Relaxed structures: Ta5W2CN6

The amount of O in Ta5W2CN6 was varied, by putting it in place of one N atom (site 3 of 6) in cells of 56 and 14 atoms. In each cell the atoms and the lattice relaxed.

Ta5W2CN6 (P3m1), relaxed in HSEsol:
{"group": "P3m1", "cell": {"a": 2.912, "c": 19.856}, "sites": [["C", "1a", 0, 0, 0.2851], ["N", "1a", 0, 0, 0.1377], ["N", "1a", 0, 0, 0.4317], ["N", "1a", 0, 0, 0.5748], ["N", "1a", 0, 0, 0.7177], ["N", "1a", 0, 0, 0.8569], ["N", "1a", 0, 0, 0.9958], ["Ta", "1b", "1/3", "2/3", 0.0689], ["Ta", "1b", "1/3", "2/3", 0.2141], ["Ta", "1b", "1/3", "2/3", 0.3563], ["Ta", "1b", "1/3", "2/3", 0.5013], ["Ta", "1b", "1/3", "2/3", 0.6453], ["W", "1b", "1/3", "2/3", 0.788], ["W", "1b", "1/3", "2/3", 0.9263]]}

O substituting for N (site 3 of 6) in Ta5W2CN6 (P3m1), 4.17% O, relaxed in r2SCAN:
{"group": "P3m1", "cell": {"a": 5.873, "c": 20.081}, "sites": [["C", "1a", 0, 0, 0.2852], ["C", "3d", 0.0009, 0.5004, 0.2849], ["N", "1a", 0, 0, 0.1377], ["N", "1a", 0, 0, 0.5743], ["N", "1a", 0, 0, 0.7175], ["N", "1a", 0, 0, 0.857], ["N", "1a", 0, 0, 0.9957], ["N", "3d", 0.0009, 0.5005, 0.5744], ["N", "3d", 0.001, 0.5005, 0.4324], ["N", "3d", 0.5, 0, 0.857], ["N", "3d", 0.5, 0, 0.9957], ["N", "3d", 0.5, 0, 0.7175], ["N", "3d", 0.5, 0.0001, 0.1377], ["O", "1a", 0, 0, 0.4325], ["Ta", "1c", "2/3", "1/3", 0.069], ["Ta", "1c", "2/3", "1/3", 0.214], ["Ta", "1c", "2/3", "1/3", 0.3561], ["Ta", "1c", "2/3", "1/3", 0.5014], ["Ta", "1c", "2/3", "1/3", 0.6456], ["Ta", "3d", 0.1665, 0.3331, 0.6456], ["Ta", "3d", 0.1666, 0.3332, 0.2139], ["Ta", "3d", 0.1667, 0.3334, 0.0689], ["Ta", "3d", 0.1682, 0.3365, 0.355], ["Ta", "3d", 0.1685, 0.3369, 0.5023], ["W", "1c", "2/3", "1/3", 0.7879], ["W", "1c", "2/3", "1/3", 0.9266], ["W", "3d", 0.1666, 0.3332, 0.788], ["W", "3d", 0.1667, 0.3333, 0.9266]]}

O substituting for N (site 3 of 6) in Ta5W2CN6 (P3m1), 4.17% O, relaxed in PBEsol:
{"group": "P3m1", "cell": {"a": 5.847, "c": 19.98}, "sites": [["C", "1a", 0, 0, 0.2852], ["C", "3d", 0.0009, 0.5005, 0.2849], ["N", "1a", 0, 0, 0.1382], ["N", "1a", 0, 0, 0.574], ["N", "1a", 0, 0, 0.7174], ["N", "1a", 0, 0, 0.8571], ["N", "1a", 0, 0, 0.9961], ["N", "3d", 0.0009, 0.5004, 0.5741], ["N", "3d", 0.001, 0.5005, 0.4318], ["N", "3d", 0.5, 0, 0.8571], ["N", "3d", 0.5, 0, 0.9961], ["N", "3d", 0.5, 0, 0.7173], ["N", "3d", 0.5001, 0.0001, 0.1383], ["O", "1a", 0, 0, 0.432], ["Ta", "1c", "2/3", "1/3", 0.0689], ["Ta", "1c", "2/3", "1/3", 0.2137], ["Ta", "1c", "2/3", "1/3", 0.3563], ["Ta", "1c", "2/3", "1/3", 0.5014], ["Ta", "1c", "2/3", "1/3", 0.6455], ["Ta", "3d", 0.1665, 0.3331, 0.6455], ["Ta", "3d", 0.1666, 0.3332, 0.2137], ["Ta", "3d", 0.1667, 0.3334, 0.0689], ["Ta", "3d", 0.1682, 0.3363, 0.3552], ["Ta", "3d", 0.1684, 0.3367, 0.5022], ["W", "1c", "2/3", "1/3", 0.7879], ["W", "1c", "2/3", "1/3", 0.9266], ["W", "3d", 0.1666, 0.3332, 0.7879], ["W", "3d", 0.1666, 0.3333, 0.9267]]}

O substituting for N (site 3 of 6) in Ta5W2CN6 (P3m1), 4.17% O, relaxed in r2SCAN+SOC:
{"group": "P3m1", "cell": {"a": 5.869, "c": 20.085}, "sites": [["C", "1a", 0, 0, 0.2852], ["C", "3d", 0.0008, 0.5004, 0.2849], ["N", "1a", 0, 0, 0.1379], ["N", "1a", 0, 0, 0.5741], ["N", "1a", 0, 0, 0.7174], ["N", "1a", 0, 0, 0.8572], ["N", "1a", 0, 0, 0.996], ["N", "3d", 0.0009, 0.5004, 0.5743], ["N", "3d", 0.001, 0.5005, 0.4322], ["N", "3d", 0.5, 0, 0.8571], ["N", "3d", 0.5, 0, 0.996], ["N", "3d", 0.5, 0.0001, 0.7173], ["N", "3d", 0.5001, 0.0001, 0.1379], ["O", "1a", 0, 0, 0.4323], ["Ta", "1c", "2/3", "1/3", 0.0692], ["Ta", "1c", "2/3", "1/3", 0.214], ["Ta", "1c", "2/3", "1/3", 0.3561], ["Ta", "1c", "2/3", "1/3", 0.5012], ["Ta", "1c", "2/3", "1/3", 0.6453], ["Ta", "3d", 0.1665, 0.3331, 0.6453], ["Ta", "3d", 0.1666, 0.3332, 0.214], ["Ta", "3d", 0.1667, 0.3334, 0.0692], ["Ta", "3d", 0.1682, 0.3365, 0.3549], ["Ta", "3d", 0.1685, 0.337, 0.5021], ["W", "1c", "2/3", "1/3", 0.7876], ["W", "1c", "2/3", "1/3", 0.9269], ["W", "3d", 0.1666, 0.3333, 0.7877], ["W", "3d", 0.1667, 0.3333, 0.9269]]}

O substituting for N (site 3 of 6) in Ta5W2CN6 (P3m1), 4.17% O, relaxed in HSE06:
{"group": "P3m1", "cell": {"a": 5.853, "c": 20.004}, "sites": [["C", "1a", 0, 0, 0.2851], ["C", "3d", 0.0009, 0.5005, 0.2849], ["N", "1a", 0, 0, 0.1372], ["N", "1a", 0, 0, 0.5748], ["N", "1a", 0, 0, 0.7178], ["N", "1a", 0, 0, 0.8569], ["N", "1a", 0, 0, 0.9953], ["N", "3d", 0.0009, 0.5005, 0.5749], ["N", "3d", 0.0011, 0.5005, 0.4327], ["N", "3d", 0.5, 0, 0.8569], ["N", "3d", 0.5, 0, 0.9953], ["N", "3d", 0.5, 0.0001, 0.7178], ["N", "3d", 0.5, 0.0001, 0.1372], ["O", "1a", 0, 0, 0.4329], ["Ta", "1c", "2/3", "1/3", 0.0687], ["Ta", "1c", "2/3", "1/3", 0.2138], ["Ta", "1c", "2/3", "1/3", 0.3562], ["Ta", "1c", "2/3", "1/3", 0.5016], ["Ta", "1c", "2/3", "1/3", 0.6458], ["Ta", "3d", 0.1665, 0.3331, 0.6458], ["Ta", "3d", 0.1666, 0.3332, 0.2137], ["Ta", "3d", 0.1667, 0.3334, 0.0687], ["Ta", "3d", 0.1682, 0.3364, 0.355], ["Ta", "3d", 0.1684, 0.3368, 0.5024], ["W", "1c", "2/3", "1/3", 0.7881], ["W", "1c", "2/3", "1/3", 0.9263], ["W", "3d", 0.1666, 0.3332, 0.7881], ["W", "3d", 0.1667, 0.3334, 0.9263]]}

O substituting for N (site 3 of 6) in Ta5W2CN6 (P3m1), 4.17% O, relaxed in HSEsol:
{"group": "P3m1", "cell": {"a": 5.823, "c": 19.885}, "sites": [["C", "1a", 0, 0, 0.2851], ["C", "3d", 0.001, 0.5005, 0.2849], ["N", "1a", 0, 0, 0.1373], ["N", "1a", 0, 0, 0.5746], ["N", "1a", 0, 0, 0.7178], ["N", "1a", 0, 0, 0.8569], ["N", "1a", 0, 0, 0.9954], ["N", "3d", 0.0009, 0.5005, 0.5747], ["N", "3d", 0.001, 0.5005, 0.4325], ["N", "3d", 0.5, 0, 0.9954], ["N", "3d", 0.5, 0, 0.8569], ["N", "3d", 0.5, 0.0001, 0.7178], ["N", "3d", 0.5, 0.0001, 0.1374], ["O", "1a", 0, 0, 0.4327], ["Ta", "1c", "2/3", "1/3", 0.0687], ["Ta", "1c", "2/3", "1/3", 0.2137], ["Ta", "1c", "2/3", "1/3", 0.3563], ["Ta", "1c", "2/3", "1/3", 0.5016], ["Ta", "1c", "2/3", "1/3", 0.6458], ["Ta", "3d", 0.1665, 0.3331, 0.6458], ["Ta", "3d", 0.1666, 0.3332, 0.2136], ["Ta", "3d", 0.1667, 0.3334, 0.0687], ["Ta", "3d", 0.1681, 0.3362, 0.3552], ["Ta", "3d", 0.1683, 0.3366, 0.5024], ["W", "1c", "2/3", "1/3", 0.7881], ["W", "1c", "2/3", "1/3", 0.9263], ["W", "3d", 0.1666, 0.3332, 0.7882], ["W", "3d", 0.1667, 0.3334, 0.9263]]}

O substituting for N (site 3 of 6) in Ta5W2CN6 (P3m1), 16.7% O, relaxed in r2SCAN:
14
Lattice="2.9303 0 0 -1.4652 2.5377 0 0 0 20.2436" pbc="T T T"
Ta 0 1.692 1.376
N 0 0 2.769
Ta 0 1.692 4.288
C 0 0 5.756
Ta 0 1.692 7.137
O 0 0 8.77
Ta 0 1.692 10.224
N 0 0 11.633
Ta 0 1.692 13.102
N 0 0 14.528
W 0 1.692 15.963
N 0 0 17.366
W 0 1.692 18.761
N 0 0 20.154

O substituting for N (site 3 of 6) in Ta5W2CN6 (P3m1), 16.7% O, relaxed in PBEsol:
14
Lattice="2.9168 0 0 -1.4584 2.526 0 0 0 20.1484" pbc="T T T"
Ta 0 1.684 1.371
N 0 0 2.767
Ta 0 1.684 4.267
C 0 0 5.727
Ta 0 1.684 7.113
O 0 0 8.713
Ta 0 1.684 10.169
N 0 0 11.574
Ta 0 1.684 13.036
N 0 0 14.457
W 0 1.684 15.886
N 0 0 17.288
W 0 1.684 18.675
N 0 0 20.069

O substituting for N (site 3 of 6) in Ta5W2CN6 (P3m1), 16.7% O, relaxed in r2SCAN+SOC:
14
Lattice="2.9297 0 0 -1.4648 2.5372 0 0 0 20.242" pbc="T T T"
Ta 0 1.691 1.379
N 0 0 2.771
Ta 0 1.691 4.289
C 0 0 5.757
Ta 0 1.691 7.135
O 0 0 8.769
Ta 0 1.691 10.221
N 0 0 11.63
Ta 0 1.691 13.098
N 0 0 14.521
W 0 1.691 15.96
N 0 0 17.365
W 0 1.691 18.762
N 0 0 20.156

O substituting for N (site 3 of 6) in Ta5W2CN6 (P3m1), 16.7% O, relaxed in HSE06:
14
Lattice="2.9224 0 0 -1.4612 2.5309 0 0 0 20.1477" pbc="T T T"
Ta 0 1.687 1.365
N 0 0 2.75
Ta 0 1.687 4.265
C 0 0 5.732
Ta 0 1.687 7.106
O 0 0 8.735
Ta 0 1.687 10.178
N 0 0 11.587
Ta 0 1.687 13.045
N 0 0 14.46
W 0 1.687 15.894
N 0 0 17.279
W 0 1.687 18.662
N 0 0 20.051

O substituting for N (site 3 of 6) in Ta5W2CN6 (P3m1), 16.7% O, relaxed in HSEsol:
14
Lattice="2.9069 0 0 -1.4534 2.5174 0 0 0 20.0215" pbc="T T T"
Ta 0 1.678 1.357
N 0 0 2.737
Ta 0 1.678 4.24
C 0 0 5.701
Ta 0 1.678 7.071
O 0 0 8.676
Ta 0 1.678 10.109
N 0 0 11.511
Ta 0 1.678 12.96
N 0 0 14.368
W 0 1.678 15.792
N 0 0 17.169
W 0 1.678 18.545
N 0 0 19.926
